Relaxed structures: SnGeSiN4

In SnGeSiN4, every Sn atom was replaced by Ti, Zr or Hf. Each began in the structure of SnGeSiN4, and the atoms and the lattice relaxed within its symmetry.

TiGeSiN4 (Cm), relaxed in PBEsol (VASP):
{"group": "Cm", "cell": {"a": 10.009, "b": 5.711, "c": 5.783, "beta": 125.04}, "sites": [["Ge", "2a", 0.1252, 0, 0.8721], ["Ge", "2a", 0.4976, 0, 0.495], ["N", "2a", 0.3609, 0, 0.6176], ["N", "2a", 0.3665, 0, 0.1056], ["N", "2a", 0.3731, 0.5, 0.6276], ["N", "2a", 0.3769, 0.5, 0.127], ["N", "4b", 0.1266, 0.2259, 0.6162], ["N", "4b", 0.1269, 0.2383, 0.1362], ["Si", "2a", 0.1301, 0, 0.3809], ["Si", "2a", 0.2533, 0.5, 0.2563], ["Ti", "4b", 0.3797, 0.2525, 0.8815]]}

TiGeSiN4 (Cm), held on the lattice of SnGeSiN4, relaxed in PBEsol (VASP):
{"group": "Cm", "cell": {"a": 10.202, "b": 5.936, "c": 5.907, "beta": 125.12}, "sites": [["Ge", "2a", 0.3833, 0.5, 0.1467], ["Ge", "2a", 0.4981, 0, 0.5041], ["N", "2a", 0.1275, 0, 0.3706], ["N", "2a", 0.1275, 0.5, 0.3685], ["N", "2a", 0.1337, 0.5, 0.8956], ["N", "2a", 0.1506, 0, 0.9071], ["N", "4b", 0.3721, 0.2811, 0.3912], ["N", "4b", 0.3738, 0.267, 0.8597], ["Si", "2a", 0.2523, 0, 0.7433], ["Si", "2a", 0.3446, 0.5, 0.6045], ["Ti", "4b", 0.1203, 0.2429, 0.1039]]}
